Computed properties of Au4SiGeO6 (P1)

Au4SiGeO6 was modelled from Cu2GeO3 (Cc) by replacing Cu by Au, then replacing 50% of the Ge by Si in an ordered pattern. Relaxed with PBEsol (GPAW) in place of PBEsol (VASP), this cell has proportions that differ by 2%, so its geometry is uncertain.

VASP relaxed the cell in r2SCAN, with PBE PAW potentials (O, Si, Ge_d, Au), a 520 eV cutoff, Gaussian smearing of 0.02 eV. That geometry also served for G0W0@PBEsol (VASP).

Computing times, on virtual CPUs of a shared AMD EPYC server
Method | k-points | One run
r2SCAN (VASP) | 5×5×5 | 4.2 min on 6 CPUs
SCAN (VASP) | 5×5×5 | 8.4 min on 2 CPUs
TM (VASP) | 5×5×5 | 4.8 min on 4 CPUs
M05 (VASP) | 3×3×3 | 12 min on 16 CPUs
HSE06 (VASP) | 3×3×3 | 8.7 min on 16 CPUs
G0W0@PBEsol (VASP) | 3×3×3 | 34 min on 16 CPUs
evGW0@PBEsol (VASP) | 2×2×3 | 13 min on 16 CPUs
One run is the wall time to compute the 12-atom cell from scratch, at fixed geometry with those k-points, plus any analysis of its bands, orbitals and charges, which differs between methods.

The G0W0@PBEsol k-mesh misses a band edge, which was reached by a step of 0.11 eV along the r2SCAN bands. Optical values are for the mean permittivity over polarisations, from direct transitions, broadened by 0.1 eV or more, and lack excitons, local fields and phonons. They have a k-mesh of their own (8×8×8), which can leave them a few per cent off. For G0W0@PBEsol they come from the transitions of r2SCAN, all moved by the difference between the direct gaps, which can jump by a few tenths of an eV where that gap changes its k-point or its bands. The onset of absorption is not the band gap. In tests on known crystals, it was typically 23% too low in PBEsol and 8% too low in r2SCAN.

The crystal is triclinic (P1). Its primitive cell in extended XYZ format, in Å:
12
Lattice="3.3753 -5.6521 0.0737 3.261 5.5888 -0.0527 -1.9677 -0.0318 4.7712" pbc="T T T"
O 3.018 -0.334 1.461
O 2.103 0.339 3.805
O 2.105 -2.432 4.671
O 3.047 2.231 2.259
O 0.646 1.022 1.746
O -0.531 -1.129 4.144
Au 5.798 0.725 0.308
Au 4.747 -0.806 2.662
Au 3.007 -3.413 3.169
Au 3.822 3.279 0.749
Si 2.19 0.907 2.224
Ge 1.161 -1.021 4.546

At 0 K, the machine-learned potential MACE-MPA-0 finds no imaginary vibration in a supercell of 24 atoms.

Method | Band gap (eV) | Formation energy (eV/atom) | Volume per atom (Å³) | Onset of strong absorption (10 per μm), in eV
r2SCAN | 1.08 | −1.003 | 14.85 | 3.01
G0W0@PBEsol | 1.96 | n/a | n/a | 3.76

In r2SCAN the gap is indirect; the valence edge is mainly Au d. In GPAW, PBEsol gives a band gap of 0.62 eV (while in VASP it gives 0.72 eV) and a formation energy of −0.813 eV/atom (while in VASP it gives −0.889 eV/atom). The self-consistent evGW0@PBEsol in the program VASP gives a band gap of 2.14 eV. M05 typically makes a semiconductor's gap 0.8 eV too wide. The hybrid M05 in the program VASP disagrees on the band gap, giving 3.00 eV. Local-orbital LDA in the program SIESTA has no result, as its relaxation didn't settle in 14 steps.